Relaxed structures: Zn2Al2O5

Hydrostatic pressure was applied to Zn2Al2O5. The atoms and the lattice relaxed at each pressure.

Zn2Al2O5 (P63/mmc), at 4 GPa, relaxed in PBEsol (Quantum ESPRESSO):
{"group": "P6_3/mmc", "cell": {"a": 3.065, "c": 22.168}, "sites": [["Al", "2a", 0, 0, 0], ["Al", "2d", "1/3", "2/3", 0.75], ["O", "2c", "1/3", "2/3", 0.25], ["O", "4f", "1/3", "2/3", 0.0411], ["O", "4f", "1/3", "2/3", 0.6637], ["Zn", "4f", "1/3", "2/3", 0.1291]]}

Zn2Al2O5 (P63/mmc), at 8 GPa, relaxed in PBEsol (Quantum ESPRESSO):
{"group": "P6_3/mmc", "cell": {"a": 3.045, "c": 22.041}, "sites": [["Al", "2a", 0, 0, 0], ["Al", "2d", "1/3", "2/3", 0.75], ["O", "2c", "1/3", "2/3", 0.25], ["O", "4f", "1/3", "2/3", 0.0411], ["O", "4f", "1/3", "2/3", 0.6637], ["Zn", "4f", "1/3", "2/3", 0.129]]}

Zn2Al2O5 (P63/mmc), at 12 GPa, relaxed in PBEsol (Quantum ESPRESSO):
{"group": "P6_3/mmc", "cell": {"a": 3.025, "c": 21.923}, "sites": [["Al", "2a", 0, 0, 0], ["Al", "2d", "1/3", "2/3", 0.75], ["O", "2c", "1/3", "2/3", 0.25], ["O", "4f", "1/3", "2/3", 0.0411], ["O", "4f", "1/3", "2/3", 0.6638], ["Zn", "4f", "1/3", "2/3", 0.1288]]}
